Relaxed structures: AuI

The amount of Te in strained AuI was varied, by putting it in place of one I atom in cells of 32, 16 and 8 atoms. In each cell the atoms and the lattice normal to the strained plane relaxed.

AuI (P42/ncm), under +3% of biaxial strain in the (001) plane, relaxed in PBE+D3(BJ) (GPAW):
{"group": "P4_2/ncm", "origin": 2, "cell": {"a": 4.398, "c": 13.475}, "sites": [["Au", "4c", 0, 0, 0.5], ["I", "4e", 0.25, 0.25, 0.3411]]}

AuI (P42/ncm), under +3% of biaxial strain in the (001) plane, relaxed in r2SCAN+D4 (VASP):
{"group": "P4_2/ncm", "origin": 2, "cell": {"a": 4.398, "c": 13.806}, "sites": [["Au", "4c", 0, 0, 0.5], ["I", "4e", 0.25, 0.25, 0.348]]}

Te substituting for I in AuI (P42/ncm), under +3% of biaxial strain in the (001) plane, 6.25% Te, spin-polarized, relaxed in PBE+D3(BJ) (GPAW):
{"group": "Fmm2", "cell": {"a": 12.44, "b": 12.44, "c": 26.763}, "sites": [["Au", "8c", 0, 0.1233, 0.8761], ["Au", "8c", 0, 0.1303, 0.3768], ["Au", "8d", 0.1237, 0, 0.6247], ["Au", "8d", 0.1309, 0, 0.1223], ["Au", "16e", 0.1233, 0.2452, 0.1229], ["Au", "16e", 0.2488, 0.1258, 0.3755], ["I", "4a", 0, 0, 0.2985], ["I", "4a", 0, 0, 0.5444], ["I", "4a", 0, 0, 0.7957], ["I", "8b", 0.25, 0.25, 0.0437], ["I", "8b", 0.25, 0.25, 0.2952], ["I", "8c", 0, 0.2445, 0.9572], ["I", "8c", 0, 0.249, 0.2038], ["I", "8d", 0.2468, 0, 0.7052], ["I", "8d", 0.2485, 0, 0.4551], ["Te", "4a", 0, 0, 0.0479]]}

Te substituting for I in AuI (P42/ncm), under +3% of biaxial strain in the (001) plane, 12.5% Te, spin-polarized, relaxed in PBE+D3(BJ) (GPAW):
16
Lattice="4.3981 -4.3981 0 4.3981 4.3981 0 -4.3981 0 13.3273" pbc="T T T"
I 4.398 -2.199 1.228
I 4.398 2.199 1.26
Au 3.309 -1.11 3.377
Au 1.089 1.11 3.377
Au 5.514 1.083 3.384
Au 3.282 3.315 3.384
I 2.199 0 5.499
I 6.597 0 5.554
I 0 2.199 7.769
Te 0 -2.199 7.941
Au 1.141 -1.058 9.935
Au -1.128 1.071 9.875
Au 3.257 1.058 9.935
Au 1.128 3.327 9.875
I -2.199 0 12.058
I 2.199 0 12.169

Te substituting for I in AuI (P42/ncm), under +3% of biaxial strain in the (001) plane, 25% Te, spin-polarized, relaxed in PBE+D3(BJ) (GPAW):
8
Lattice="-4.3981 0 0 0 -4.3981 0 0 0 13.1515" pbc="T T T"
I 0 -2.199 1.251
Au -3.289 -3.309 3.38
Au -1.11 -1.09 3.38
I -2.199 0 5.54
Te 0 -2.199 7.708
Au -1.145 -3.344 9.699
Au -3.253 -1.054 9.699
I -2.199 0 11.949

Te substituting for I in AuI (P42/ncm), under +3% of biaxial strain in the (001) plane, 25% Te, spin-polarized, relaxed in r2SCAN+D4 (VASP):
8
Lattice="-4.3981 0 0 0 -4.3981 0 0 0 13.6482" pbc="T T T"
I 0 -2.199 1.385
Au -3.29 -3.307 3.471
Au -1.108 -1.091 3.471
I -2.199 0 5.585
Te 0 -2.199 8.144
Au -1.148 -3.347 10.108
Au -3.25 -1.051 10.108
I -2.199 0 12.32
